Crystal record: LuMoO4I (C2/m)

LuMoO4I was derived from LuMoO4Cl (P-1) by replacing Cl by I.

How was it computed?
HSE06: hybrid DFT (our DFT code), gave the structure
r2SCAN: meta-GGA DFT (our DFT code), relaxed for itself
PET-MAD-S 1.6: machine-learned potential, relaxed for itself

Computing times, on virtual CPUs of a shared AMD EPYC server
Method | k-points | One run
HSE06 (our DFT code) | 3×3×3 | 44 s on 2 CPUs
r2SCAN (our DFT code) | 5×4×4 | 2 min on 1 CPU
r2SCAN (our DFT code, second run) | 5×4×4 | 1.9 min on 2 CPUs
B3LYP (our DFT code) | 3×3×3 | 47 s on 2 CPUs
PET-MAD-S 1.6 | n/a | under 1 s on 1 CPU
One run is the wall time to compute the 14-atom cell from scratch, at fixed geometry with those k-points, plus any analysis of its bands, orbitals and charges, which differs between methods. Semilocal runs correct the energies, forces and stresses of HSE06 (our DFT code) and B3LYP (our DFT code) for a coarse k-mesh, and a single run's time leaves them out.

An atom moved by 1.1 Å as the cell relaxed, so its bonds may not be those that it was built with. The cell's proportions changed by 38% as it relaxed. Spin-orbit coupling is left out of the properties listed below, though the crystal holds I. The formation energy's elemental references include the I2 molecule. The HSE06 k-mesh is coarse, which can put its gap about 0.05 eV off.

What does the calculation predict?
Property | HSE06 | r2SCAN | PET-MAD-S 1.6
Band gap (eV) | 1.65 | 0.90 | n/a
Formation energy (eV/atom) | −2.346 | −2.504 | n/a
Volume per atom (Å³) | 18.92 | 18.78 | 18.78
Bulk modulus (GPa) | n/a | n/a | 74

In HSE06 the gap is nearly direct. Local-orbital optB88-vdW in the program SIESTA disagrees on the band gap, giving 0.37 eV.

What is known of its stability?
At 0 K, HSE06 finds no imaginary vibration at the zone centre.

Where are the atoms?
The crystal is monoclinic (C2/m). Its primitive cell in POSCAR format:
LuMoO4I
1.0
2.1472 -5.1551 -0.6755
7.0104 -0.0885 -0.4623
1.6463 -0.2625 7.2364
O I Mo Lu
8 2 2 2
Direct
0.9897 0.5258 0.7081
0.0103 0.4742 0.2919
0.3727 0.2546 0.9845
0.6273 0.7454 0.0155
0.5155 0.4742 0.2919
0.4845 0.5258 0.7081
0.4164 0.1673 0.6023
0.5836 0.8327 0.3977
0.013 0.974 0.7617
0.987 0.026 0.2383
0.3181 0.3639 0.7525
0.6819 0.6361 0.2475
0.3967 0.2065 0.29
0.6033 0.7935 0.71